Computed properties of Li3Cu2SbO6 (C2/m)

Li3Cu2SbO6 was derived from Li3Zn2SbO6 (C2/m) by replacing Zn by Cu.

How was it computed?
The geometry is from LDA (VASP, 520 eV cutoff) under symmetry constraints. Values from the machine-learned potential PET-OMat-S follow a separate relaxation.

Computing times, on virtual CPUs of a shared server
Method | k-points | One run
LDA (VASP) | 8×8×7 | 2.8 min on 6 CPUs
PET-OMat-S | n/a | under 1 s on 1 CPU
One run is the wall time to compute the 12-atom cell from scratch, at fixed geometry with those k-points, plus any analysis of its bands, orbitals and charges, which differs between methods.

The density of states is a broadened average over interpolated bands, and can be 20% or more from the value at the Fermi level itself. The orbitals' densities at the program's own Fermi level add up to more than the LDA density of states. Two such values in three are over 10% too low, and some by half.

What does the calculation predict?
Method | Formation energy (eV/atom) | Volume per atom (Å³) | Bulk modulus (GPa) | Density of states within 0.4 eV of E_F (states/eV per atom)
LDA | −1.670 | 9.32 | n/a | 0.42
PET-OMat-S | n/a | 10.07 | 89 | n/a

It has no band gap in LDA, and the states at the Fermi level are mainly Cu d and O p.

What is known of its stability?
At 0 K, PET-OMat-S finds no imaginary vibration at the zone centre.

Where are the atoms?
Monoclinic, C2/m (No. 12), with a = 5.434 Å, b = 8.627 Å, c = 5.279 Å, β = 115.3°
Li 4h (0, 0.181, 1/2), 2d (0, 1/2, 1/2)
O 8j (0.217, 0.165, 0.255), 4i (0.752, 0, 0.201)
Cu 4g (0, 0.332, 0)
Sb 2a (0, 0, 0)